Relaxed structures: AgAl

One point defect at a time was put into AgAl: Al vacancy; Ag-on-Al antisite. The perfect cell has 36 atoms. Its lattice was held, and the atoms relaxed.

AgAl (P-3), relaxed in r2SCAN:
{"group": "P-3", "cell": {"a": 7.248, "c": 4.719}, "sites": [["Ag", "6g", 0.0768, 0.6202, 0.7498], ["Al", "6g", 0.0385, 0.7967, 0.2498]]}

AgAl (P-3), relaxed in PBEsol:
{"group": "P-3", "cell": {"a": 7.192, "c": 4.707}, "sites": [["Ag", "6g", 0.0799, 0.6223, 0.7497], ["Al", "6g", 0.0429, 0.7954, 0.2497]]}

A neutral Al vacancy in AgAl (P-3), 36-atom cell, relaxed in r2SCAN:
35
Lattice="7.2484 0 4.7193 -3.6242 6.2773 4.7193 -3.6242 -6.2773 4.7193" pbc="T T T"
Ag -2.549 -3.396 3.524
Ag 4.222 -0.471 3.517
Ag -1.667 3.917 3.522
Al -0.596 -1.512 3.567
Al 1.621 0.269 3.556
Al -1.03 1.284 3.562
Al -3.026 -4.726 5.896
Ag 1.669 -3.904 5.911
Ag -1.079 -2.88 5.909
Al 5.643 -0.245 5.899
Ag -4.192 0.502 5.943
Ag 3.046 0.501 5.89
Al 0.593 1.522 5.92
Ag -1.928 2.394 5.896
Ag 2.549 3.387 5.893
Al -2.595 5.012 5.897
Al 0.998 -1.271 5.952
Al -1.606 -0.288 5.973
Al 2.591 -4.993 8.231
Al -5.614 0.248 8.241
Al 3.041 4.771 8.233
Ag -2.533 -3.379 8.263
Ag 1.777 -2.381 8.26
Ag -2.926 -0.585 8.262
Ag 4.215 -0.472 8.274
Al 1.622 0.238 8.263
Al -1.048 1.28 8.259
Ag 1.072 2.894 8.271
Ag -1.689 3.918 8.272
Al -1.608 -0.303 10.545
Ag 1.69 -3.899 10.607
Al 1.008 -1.276 10.572
Ag -4.217 0.484 10.585
Al 0.582 1.505 10.597
Ag 2.544 3.404 10.615

A neutral Al vacancy in AgAl (P-3), 36-atom cell, relaxed in PBEsol:
35
Lattice="7.192 0 4.7073 -3.596 6.2285 4.7073 -3.596 -6.2285 4.7073" pbc="T T T"
Ag -2.554 -3.363 3.518
Ag 4.197 -0.492 3.508
Al 1.632 0.292 3.546
Ag -1.644 3.898 3.511
Al -0.583 -1.537 3.559
Al -1.057 1.283 3.552
Al -3.012 -4.654 5.884
Ag 1.646 -3.888 5.895
Ag -1.05 -2.866 5.895
Al 1.017 -1.269 5.949
Al 5.571 -0.273 5.887
Ag -4.165 0.512 5.919
Ag 3.016 0.506 5.875
Al 0.582 1.555 5.897
Ag -1.928 2.36 5.881
Ag 2.552 3.355 5.869
Al -2.542 4.96 5.882
Al -1.614 -0.316 5.971
Al 2.537 -4.949 8.214
Ag -2.519 -3.345 8.238
Ag 1.798 -2.353 8.241
Ag -2.92 -0.582 8.242
Al -5.539 0.275 8.222
Al 1.624 0.259 8.241
Al -1.073 1.279 8.238
Ag 1.054 2.869 8.246
Al 3.029 4.695 8.207
Ag 4.183 -0.495 8.256
Ag -1.663 3.902 8.255
Al 1.028 -1.27 10.534
Al -1.616 -0.329 10.508
Ag 1.665 -3.882 10.584
Ag -4.188 0.497 10.57
Al 0.571 1.532 10.575
Ag 2.54 3.372 10.59

A neutral Ag-on-Al antisite in AgAl (P-3), 36-atom cell, relaxed in r2SCAN:
36
Lattice="7.2484 0 4.7193 -3.6242 6.2773 4.7193 -3.6242 -6.2773 4.7193" pbc="T T T"
Ag -2.498 -3.433 3.512
Ag 4.217 -0.471 3.528
Ag -1.73 3.873 3.529
Al -0.581 -1.515 3.558
Al 1.615 0.274 3.561
Al -1.026 1.276 3.558
Al -3.045 -4.743 5.897
Ag 1.662 -3.918 5.908
Ag -1.105 -2.895 5.873
Al 1.013 -1.293 5.945
Al 5.645 -0.253 5.898
Ag -4.222 0.504 5.892
Ag 3.04 0.46 5.903
Al 0.594 1.51 5.915
Ag -1.932 2.38 5.915
Ag 2.545 3.355 5.933
Al -2.595 5.007 5.901
Al -1.63 -0.273 5.951
Al 2.613 -5.015 8.235
Al -5.653 0.227 8.237
Al 3.02 4.766 8.234
Ag -2.573 -3.389 8.269
Ag 2.066 -2.387 8.251
Ag -0.527 -1.409 8.263
Ag -3.104 -0.49 8.258
Ag 4.249 -0.483 8.271
Al 1.658 0.27 8.258
Al -1.057 1.312 8.265
Ag 1.068 2.885 8.272
Ag -1.684 3.927 8.28
Ag 1.679 -3.91 10.596
Al 1.025 -1.291 10.573
Al -1.644 -0.293 10.568
Ag -4.24 0.503 10.625
Al 0.58 1.522 10.602
Ag 2.556 3.407 10.605

A neutral Ag-on-Al antisite in AgAl (P-3), 36-atom cell, relaxed in PBEsol:
36
Lattice="7.192 0 4.7073 -3.596 6.2285 4.7073 -3.596 -6.2285 4.7073" pbc="T T T"
Ag -2.491 -3.399 3.51
Ag 4.188 -0.487 3.517
Al -1.047 1.275 3.548
Ag -1.706 3.852 3.517
Al -0.566 -1.537 3.552
Al 1.628 0.299 3.553
Al -3.028 -4.668 5.885
Ag 1.638 -3.906 5.891
Ag -1.074 -2.875 5.866
Al 1.035 -1.294 5.941
Al -1.644 -0.3 5.943
Al 5.576 -0.278 5.885
Ag -4.197 0.517 5.875
Ag 3.011 0.467 5.889
Al 0.583 1.538 5.897
Ag -1.93 2.346 5.898
Ag 2.548 3.326 5.912
Al -2.539 4.955 5.886
Al 2.561 -4.971 8.214
Ag -2.557 -3.352 8.249
Ag 2.052 -2.369 8.229
Ag -0.512 -1.383 8.243
Ag -3.086 -0.501 8.235
Al -5.592 0.248 8.215
Al 1.667 0.289 8.236
Al -1.087 1.31 8.243
Ag 1.048 2.863 8.245
Al 3.004 4.695 8.211
Ag 4.219 -0.501 8.255
Ag -1.657 3.91 8.261
Al 1.051 -1.291 10.535
Al -1.66 -0.324 10.534
Ag 1.655 -3.897 10.572
Ag -4.212 0.514 10.598
Al 0.569 1.553 10.577
Ag 2.551 3.378 10.578
